Relaxed structures: KLi2As

In KLi2As, a fraction x of the As atoms was replaced by Bi. Every composition used one cell of 8 atoms with 2 of these sites, and the atoms and the lattice relaxed.

KLi2As (Pmmn), relaxed in rVV10 (our DFT code):
{"group": "Pmmn", "origin": 2, "cell": {"a": 4.466, "b": 6.63, "c": 6.333}, "sites": [["As", "2b", 0.25, 0.75, 0.3332], ["K", "2a", 0.25, 0.25, 0.0961], ["Li", "4e", 0.25, 0.0527, 0.5969]]}

KLi2As (Pmmn), relaxed in rSCAN (VASP):
{"group": "Pmmn", "origin": 2, "cell": {"a": 4.449, "b": 6.679, "c": 6.289}, "sites": [["As", "2b", 0.25, 0.75, 0.3386], ["K", "2a", 0.25, 0.25, 0.0979], ["Li", "4e", 0.25, 0.0548, 0.5954]]}

KLi2As (Pmmn), relaxed in TM (VASP):
{"group": "Pmmn", "origin": 2, "cell": {"a": 4.405, "b": 6.641, "c": 6.133}, "sites": [["As", "2b", 0.25, 0.75, 0.3376], ["K", "2a", 0.25, 0.25, 0.1061], ["Li", "4e", 0.25, 0.0541, 0.6014]]}

K2Li4BiAs (Pmm2), relaxed in PBEsol (VASP):
{"group": "Pmm2", "cell": {"a": 4.628, "b": 6.823, "c": 6.479}, "sites": [["As", "1b", 0, 0.5, 0.6715], ["Bi", "1c", 0.5, 0, 0.3175], ["K", "1a", 0, 0, 0.8853], ["K", "1d", 0.5, 0.5, 0.0907], ["Li", "2g", 0, 0.2154, 0.4087], ["Li", "2h", 0.5, 0.3126, 0.6088]]}

K2Li4BiAs (Pmm2), relaxed in rVV10 (our DFT code):
{"group": "Pmm2", "cell": {"a": 4.673, "b": 6.863, "c": 6.564}, "sites": [["As", "1b", 0, 0.5, 0.6723], ["Bi", "1c", 0.5, 0, 0.316], ["K", "1a", 0, 0, 0.8876], ["K", "1d", 0.5, 0.5, 0.0877], ["Li", "2g", 0, 0.2158, 0.4106], ["Li", "2h", 0.5, 0.3129, 0.6076]]}

K2Li4BiAs (Pmm2), relaxed in rSCAN (VASP):
{"group": "Pmm2", "cell": {"a": 4.666, "b": 6.921, "c": 6.56}, "sites": [["As", "1b", 0, 0.5, 0.6673], ["Bi", "1c", 0.5, 0, 0.3211], ["K", "1a", 0, 0, 0.8873], ["K", "1d", 0.5, 0.5, 0.0882], ["Li", "2g", 0, 0.2137, 0.4126], ["Li", "2h", 0.5, 0.3153, 0.6055]]}

K2Li4BiAs (Pmm2), relaxed in PBEsol+D3 (SIESTA):
{"group": "Pmm2", "cell": {"a": 4.616, "b": 6.773, "c": 6.321}, "sites": [["As", "1b", 0, 0.5, 0.6746], ["Bi", "1c", 0.5, 0, 0.3093], ["K", "1a", 0, 0, 0.8794], ["K", "1d", 0.5, 0.5, 0.1009], ["Li", "2g", 0, 0.2173, 0.4017], ["Li", "2h", 0.5, 0.3089, 0.6162]]}

KLi2Bi (Pmmn), relaxed in r2SCAN (our DFT code):
{"group": "Pmmn", "origin": 2, "cell": {"a": 4.874, "b": 7.191, "c": 6.647}, "sites": [["Bi", "2b", 0.25, 0.75, 0.3195], ["K", "2a", 0.25, 0.25, 0.1082], ["Li", "4e", 0.25, 0.0517, 0.6007]]}

KLi2Bi (Pmmn), relaxed in rVV10 (our DFT code):
{"group": "Pmmn", "origin": 2, "cell": {"a": 4.895, "b": 7.145, "c": 6.664}, "sites": [["Bi", "2b", 0.25, 0.75, 0.3137], ["K", "2a", 0.25, 0.25, 0.1073], ["Li", "4e", 0.25, 0.0495, 0.6026]]}
